Relaxed structures: WMoS2Se2

In WMoS2Se2, one S atom in 8 was replaced by F, As or Bi. All runs used one cell of 24 atoms, in which the atoms and the lattice relaxed.

F substituting for S in WMoS2Se2 (P-6m2), 1 in 8, spin-polarized, relaxed in PBE+D3(BJ):
{"group": "P3m1", "cell": {"a": 6.417, "c": 12.373}, "sites": [["F", "1b", "1/3", "2/3", 0.3908], ["Mo", "1a", 0, 0, 0.4994], ["Mo", "3d", 0.501, 0.0021, 0.4985], ["S", "1b", "1/3", "2/3", 0.6211], ["S", "3d", 0.3321, 0.1661, 0.3739], ["S", "3d", 0.3393, 0.1697, 0.623], ["Se", "1a", 0, 0, 0.1384], ["Se", "1a", 0, 0, 0.8619], ["Se", "3d", 0.0007, 0.5003, 0.1386], ["Se", "3d", 0.5, 0.0001, 0.8618], ["W", "1b", "1/3", "2/3", 0], ["W", "3d", 0.3336, 0.1668, 0.0003]]}

As substituting for S in WMoS2Se2 (P-6m2), 1 in 8, relaxed in PBE+D3(BJ):
{"group": "P3m1", "cell": {"a": 6.461, "c": 12.267}, "sites": [["As", "1b", "1/3", "2/3", 0.3615], ["Mo", "1a", 0, 0, 0.4984], ["Mo", "3d", 0.5015, 0.003, 0.4999], ["S", "1b", "1/3", "2/3", 0.6224], ["S", "3d", 0.33, 0.165, 0.6249], ["S", "3d", 0.3342, 0.1671, 0.3751], ["Se", "1a", 0, 0, 0.1402], ["Se", "1a", 0, 0, 0.8629], ["Se", "3d", 0.0011, 0.5006, 0.1401], ["Se", "3d", 0.5001, 0.0002, 0.8625], ["W", "1b", "1/3", "2/3", 0.0014], ["W", "3d", 0.3335, 0.1667, 0.0018]]}

Bi substituting for S in WMoS2Se2 (P-6m2), 1 in 8, relaxed in PBE+D3(BJ):
{"group": "P3m1", "cell": {"a": 6.464, "c": 12.694}, "sites": [["Bi", "1b", "1/3", "2/3", 0.3434], ["Mo", "1a", 0, 0, 0.5098], ["Mo", "3d", 0.5021, 0.0043, 0.5119], ["S", "1b", "1/3", "2/3", 0.6274], ["S", "3d", 0.3311, 0.1656, 0.632], ["S", "3d", 0.3327, 0.1664, 0.3895], ["Se", "1a", 0, 0, 0.1287], ["Se", "1a", 0, 0, 0.8583], ["Se", "3d", 0.0008, 0.5004, 0.8593], ["Se", "3d", 0.5015, 0.003, 0.1271], ["W", "1b", "1/3", "2/3", 0.9942], ["W", "3d", 0.3317, 0.1658, 0.9929]]}
